Relaxed structures: ScAuO3

One point defect at a time was put into ScAuO3: Sc vacancy; Li interstitial. The perfect cell has 30 atoms. Its lattice was held, and the atoms relaxed.

A neutral Sc vacancy in ScAuO3 (Cmmm), 30-atom cell, spin-polarized, relaxed in r2SCAN:
{"group": "P-1", "cell": {"a": 7.19, "b": 7.19, "c": 8.665, "alpha": 68.76, "beta": 68.76, "gamma": 89.09}, "sites": [["Au", "1a", 0, 0, 0], ["Au", "1e", 0.5, 0.5, 0], ["Au", "2i", 0.1652, 0.1727, 0.3361], ["Au", "2i", 0.3336, 0.3385, 0.6684], ["O", "2i", 0.0917, 0.8005, 0.8946], ["O", "2i", 0.1359, 0.4097, 0.554], ["O", "2i", 0.1376, 0.8748, 0.5007], ["O", "2i", 0.1556, 0.9211, 0.1403], ["O", "2i", 0.2, 0.4691, 0.1649], ["O", "2i", 0.2388, 0.5358, 0.7736], ["O", "2i", 0.4238, 0.1391, 0.5608], ["O", "2i", 0.4613, 0.2227, 0.1894], ["O", "2i", 0.4804, 0.7169, 0.2134], ["Sc", "1c", 0, 0.5, 0], ["Sc", "2i", 0.176, 0.6722, 0.3356], ["Sc", "2i", 0.3393, 0.8357, 0.6693]]}

A neutral Sc vacancy in ScAuO3 (Cmmm), 30-atom cell, spin-polarized, relaxed in PBEsol:
{"group": "P-1", "cell": {"a": 7.159, "b": 7.159, "c": 8.653, "alpha": 68.68, "beta": 68.68, "gamma": 88.77}, "sites": [["Au", "1a", 0, 0, 0], ["Au", "1e", 0.5, 0.5, 0], ["Au", "2i", 0.1647, 0.173, 0.3363], ["Au", "2i", 0.3337, 0.3397, 0.668], ["O", "2i", 0.0946, 0.7994, 0.8966], ["O", "2i", 0.135, 0.4085, 0.5545], ["O", "2i", 0.138, 0.8755, 0.5024], ["O", "2i", 0.1531, 0.9219, 0.1439], ["O", "2i", 0.1989, 0.4682, 0.1641], ["O", "2i", 0.2376, 0.5373, 0.7723], ["O", "2i", 0.4258, 0.1395, 0.5613], ["O", "2i", 0.461, 0.2239, 0.1903], ["O", "2i", 0.478, 0.7114, 0.2156], ["Sc", "1c", 0, 0.5, 0], ["Sc", "2i", 0.1776, 0.6747, 0.3366], ["Sc", "2i", 0.3391, 0.8366, 0.6696]]}

A neutral Sc vacancy in ScAuO3 (Cmmm), 30-atom cell, spin-polarized, relaxed in r2SCAN+rVV10:
{"group": "P-1", "cell": {"a": 7.168, "b": 7.168, "c": 8.615, "alpha": 68.92, "beta": 68.92, "gamma": 89.29}, "sites": [["Au", "1a", 0, 0, 0], ["Au", "1e", 0.5, 0.5, 0], ["Au", "2i", 0.165, 0.1724, 0.3358], ["Au", "2i", 0.334, 0.3385, 0.6695], ["O", "2i", 0.0911, 0.8007, 0.8942], ["O", "2i", 0.1359, 0.4088, 0.5541], ["O", "2i", 0.1381, 0.8745, 0.5007], ["O", "2i", 0.1578, 0.923, 0.1396], ["O", "2i", 0.1994, 0.4693, 0.1649], ["O", "2i", 0.2395, 0.5363, 0.774], ["O", "2i", 0.425, 0.1394, 0.5611], ["O", "2i", 0.4611, 0.2213, 0.1884], ["O", "2i", 0.4813, 0.7168, 0.2092], ["Sc", "1c", 0, 0.5, 0], ["Sc", "2i", 0.1769, 0.6722, 0.3357], ["Sc", "2i", 0.3395, 0.8364, 0.6694]]}

A neutral Li interstitial in ScAuO3 (Cmmm), 30-atom cell, spin-polarized, relaxed in r2SCAN:
31
Lattice="4.0344 -5.0438 -3.1598 -4.0344 -5.0438 3.1598 -8.0687 0 -3.1598" pbc="T T T"
O -4.041 -6.401 -4.856
O -4.041 -3.687 -4.856
Li -2.14 -5.044 -4.714
O -1.437 -6.398 -3.256
O -1.437 -3.69 -3.256
O -6.675 -6.425 -3.199
Au 0.011 -5.044 -3.163
O -6.675 -3.663 -3.199
O -5.451 -8.707 -3.073
Au -4.135 -5.044 -3.149
O -5.451 -1.38 -3.073
Sc -9.995 -7.589 -1.589
Sc -2.058 -7.503 -1.579
Sc -5.917 -7.357 -1.578
Sc -5.917 -2.731 -1.578
Sc -2.058 -2.585 -1.579
Sc -9.995 -2.498 -1.589
O -4.007 -6.414 -1.444
O -4.007 -3.674 -1.444
O -2.66 -8.671 0.007
O -6.724 -6.455 0.025
O -1.376 -6.427 -0.005
Au -8.079 -5.044 0.015
Au 0.008 -5.044 -0.021
O -1.376 -3.66 -0.005
O -6.724 -3.632 0.025
O -2.66 -1.417 0.007
Au -4.026 -5.044 0.063
O -4.065 -6.413 1.571
O -4.065 -3.675 1.571
Au -4.116 -5.044 3.102

A neutral Li interstitial in ScAuO3 (Cmmm), 30-atom cell, spin-polarized, relaxed in PBEsol:
31
Lattice="4.0289 -5.0079 -3.1533 -4.0289 -5.0079 3.1533 -8.0579 0 -3.1533" pbc="T T T"
O -4.054 -6.346 -4.835
O -4.054 -3.67 -4.835
Li -2.145 -5.008 -4.718
O -1.431 -6.363 -3.255
O -1.431 -3.653 -3.255
O -6.68 -6.387 -3.188
Au 0.007 -5.008 -3.162
O -6.68 -3.629 -3.188
O -5.447 -8.639 -3.062
Au -4.128 -5.008 -3.145
O -5.447 -1.377 -3.062
Sc -9.985 -7.537 -1.582
Sc -2.04 -7.455 -1.578
Sc -5.879 -7.28 -1.574
Sc -5.879 -2.736 -1.574
Sc -2.04 -2.561 -1.578
Sc -9.985 -2.478 -1.582
O -3.98 -6.357 -1.453
O -3.98 -3.659 -1.453
O -2.665 -8.603 0.004
O -6.722 -6.414 0.024
O -1.378 -6.386 -0.001
Au -8.073 -5.008 0.016
Au 0.002 -5.008 -0.017
O -6.722 -3.602 0.024
O -1.378 -3.63 -0.001
O -2.665 -1.413 0.004
Au -4.012 -5.008 0.066
O -4.06 -6.374 1.57
O -4.06 -3.642 1.57
Au -4.123 -5.008 3.096

A neutral Li interstitial in ScAuO3 (Cmmm), 30-atom cell, spin-polarized, relaxed in r2SCAN+rVV10:
31
Lattice="4.0088 -5.0369 -3.1519 -4.0088 -5.0369 3.1519 -8.0176 0 -3.1519" pbc="T T T"
O -4.003 -6.397 -4.842
O -4.003 -3.676 -4.842
Li -2.13 -5.037 -4.695
O -6.629 -6.414 -3.197
O -1.43 -6.387 -3.248
Au 0.014 -5.037 -3.154
O -6.629 -3.66 -3.197
O -1.43 -3.686 -3.248
O -5.423 -8.697 -3.067
Au -4.112 -5.037 -3.136
O -5.423 -1.377 -3.067
Sc -9.932 -7.574 -1.585
Sc -2.041 -7.492 -1.577
Sc -5.897 -7.355 -1.575
Sc -5.897 -2.719 -1.575
Sc -2.041 -2.581 -1.577
Sc -9.932 -2.499 -1.585
O -3.986 -6.41 -1.439
O -3.986 -3.664 -1.439
O -2.633 -8.663 0.006
O -6.68 -6.444 0.029
O -1.374 -6.414 -0.005
Au -8.03 -5.037 0.014
Au 0.007 -5.037 -0.023
O -1.374 -3.66 -0.005
O -6.68 -3.629 0.029
O -2.633 -1.411 0.006
Au -4.001 -5.037 0.061
O -4.034 -6.409 1.567
O -4.034 -3.665 1.567
Au -4.085 -5.037 3.094
